Relaxed structures: Hf2N2O

Biaxial strain was applied to Hf2N2O in the (001) plane. Positive strain is tensile. Indices refer to the conventional cell of the ordered crystal (C2/m). The atoms and the rest of the lattice relaxed, so that the only stress is the imposed one.

Hf2N2O (C2/m), -2% biaxial strain in the (001) plane, relaxed in r2SCAN (VASP):
{"group": "C2/m", "cell": {"a": 13.32, "b": 3.174, "c": 8.227, "beta": 99.67}, "sites": [["Hf", "4i", 0.0313, 0, 0.808], ["Hf", "4i", 0.1303, 0.5, 0.4731], ["Hf", "4i", 0.194, 0.5, 0.1309], ["N", "4i", 0.0349, 0.5, 0.6546], ["N", "4i", 0.1284, 0, 0.2815], ["N", "4i", 0.1711, 0, 0.961], ["O", "2b", 0, 0.5, 0], ["O", "4i", 0.2094, 0, 0.6139]]}

Hf2N2O (C2/m), -2% biaxial strain in the (001) plane, relaxed in PBEsol (VASP):
{"group": "C2/m", "cell": {"a": 13.235, "b": 3.166, "c": 8.206, "beta": 99.66}, "sites": [["Hf", "4i", 0.0312, 0, 0.808], ["Hf", "4i", 0.1302, 0.5, 0.4726], ["Hf", "4i", 0.1938, 0.5, 0.1313], ["N", "4i", 0.0343, 0.5, 0.654], ["N", "4i", 0.129, 0, 0.282], ["N", "4i", 0.1711, 0, 0.9617], ["O", "2b", 0, 0.5, 0], ["O", "4i", 0.2095, 0, 0.6147]]}

Hf2N2O (C2/m), -1% biaxial strain in the (001) plane, relaxed in r2SCAN (VASP):
{"group": "C2/m", "cell": {"a": 13.456, "b": 3.207, "c": 8.174, "beta": 100.02}, "sites": [["Hf", "4i", 0.0311, 0, 0.8083], ["Hf", "4i", 0.1301, 0.5, 0.474], ["Hf", "4i", 0.1946, 0.5, 0.1314], ["N", "4i", 0.0356, 0.5, 0.6557], ["N", "4i", 0.1273, 0, 0.2834], ["N", "4i", 0.1715, 0, 0.9625], ["O", "2b", 0, 0.5, 0], ["O", "4i", 0.2101, 0, 0.6156]]}

Hf2N2O (C2/m), -1% biaxial strain in the (001) plane, relaxed in PBEsol (VASP):
{"group": "C2/m", "cell": {"a": 13.371, "b": 3.198, "c": 8.153, "beta": 100.01}, "sites": [["Hf", "4i", 0.031, 0, 0.8084], ["Hf", "4i", 0.1301, 0.5, 0.4735], ["Hf", "4i", 0.1944, 0.5, 0.1316], ["N", "4i", 0.0348, 0.5, 0.655], ["N", "4i", 0.128, 0, 0.2835], ["N", "4i", 0.1715, 0, 0.9628], ["O", "2b", 0, 0.5, 0], ["O", "4i", 0.2101, 0, 0.6161]]}

Hf2N2O (C2/m), +1% biaxial strain in the (001) plane, relaxed in r2SCAN (VASP):
{"group": "C2/m", "cell": {"a": 13.728, "b": 3.271, "c": 8.077, "beta": 100.66}, "sites": [["Hf", "4i", 0.0311, 0, 0.8084], ["Hf", "4i", 0.13, 0.5, 0.4755], ["Hf", "4i", 0.1955, 0.5, 0.1314], ["N", "4i", 0.0375, 0.5, 0.6579], ["N", "4i", 0.1246, 0, 0.2873], ["N", "4i", 0.1724, 0, 0.9651], ["O", "2b", 0, 0.5, 0], ["O", "4i", 0.212, 0, 0.6185]]}

Hf2N2O (C2/m), +1% biaxial strain in the (001) plane, relaxed in PBEsol (VASP):
{"group": "C2/m", "cell": {"a": 13.641, "b": 3.263, "c": 8.055, "beta": 100.66}, "sites": [["Hf", "4i", 0.0308, 0, 0.8085], ["Hf", "4i", 0.1299, 0.5, 0.475], ["Hf", "4i", 0.1951, 0.5, 0.1315], ["N", "4i", 0.0362, 0.5, 0.657], ["N", "4i", 0.1256, 0, 0.2866], ["N", "4i", 0.1724, 0, 0.9648], ["O", "2b", 0, 0.5, 0], ["O", "4i", 0.2116, 0, 0.6184]]}

Hf2N2O (C2/m), +2% biaxial strain in the (001) plane, relaxed in r2SCAN (VASP):
{"group": "C2/m", "cell": {"a": 13.864, "b": 3.304, "c": 8.033, "beta": 100.93}, "sites": [["Hf", "4i", 0.0311, 0, 0.8081], ["Hf", "4i", 0.1301, 0.5, 0.4761], ["Hf", "4i", 0.1957, 0.5, 0.131], ["N", "4i", 0.0388, 0.5, 0.6591], ["N", "4i", 0.1231, 0, 0.2894], ["N", "4i", 0.1729, 0, 0.9664], ["O", "2b", 0, 0.5, 0], ["O", "4i", 0.2132, 0, 0.6198]]}

Hf2N2O (C2/m), +2% biaxial strain in the (001) plane, relaxed in PBEsol (VASP):
{"group": "C2/m", "cell": {"a": 13.776, "b": 3.295, "c": 8.009, "beta": 100.94}, "sites": [["Hf", "4i", 0.0308, 0, 0.8083], ["Hf", "4i", 0.1299, 0.5, 0.4756], ["Hf", "4i", 0.1953, 0.5, 0.131], ["N", "4i", 0.0372, 0.5, 0.6581], ["N", "4i", 0.1243, 0, 0.2882], ["N", "4i", 0.1729, 0, 0.9657], ["O", "2b", 0, 0.5, 0], ["O", "4i", 0.2125, 0, 0.6193]]}

Hf2N2O (C2/m), +2% biaxial strain in the (001) plane, other dimensions held, relaxed in r2SCAN (VASP):
{"group": "C2/m", "cell": {"a": 13.864, "b": 3.304, "c": 8.13, "beta": 100.56}, "sites": [["Hf", "4i", 0.0311, 0, 0.8077], ["Hf", "4i", 0.1303, 0.5, 0.4754], ["Hf", "4i", 0.1959, 0.5, 0.1309], ["N", "4i", 0.0388, 0.5, 0.6588], ["N", "4i", 0.1233, 0, 0.2889], ["N", "4i", 0.1726, 0, 0.9665], ["O", "2b", 0, 0.5, 0], ["O", "4i", 0.2131, 0, 0.6188]]}

Hf2N2O (C2/m), +2% biaxial strain in the (001) plane, other dimensions held, relaxed in PBEsol (VASP):
{"group": "C2/m", "cell": {"a": 13.776, "b": 3.295, "c": 8.108, "beta": 100.55}, "sites": [["Hf", "4i", 0.0308, 0, 0.8079], ["Hf", "4i", 0.13, 0.5, 0.4748], ["Hf", "4i", 0.1956, 0.5, 0.1311], ["N", "4i", 0.0371, 0.5, 0.6578], ["N", "4i", 0.1245, 0, 0.2879], ["N", "4i", 0.1725, 0, 0.966], ["O", "2b", 0, 0.5, 0], ["O", "4i", 0.2124, 0, 0.6184]]}
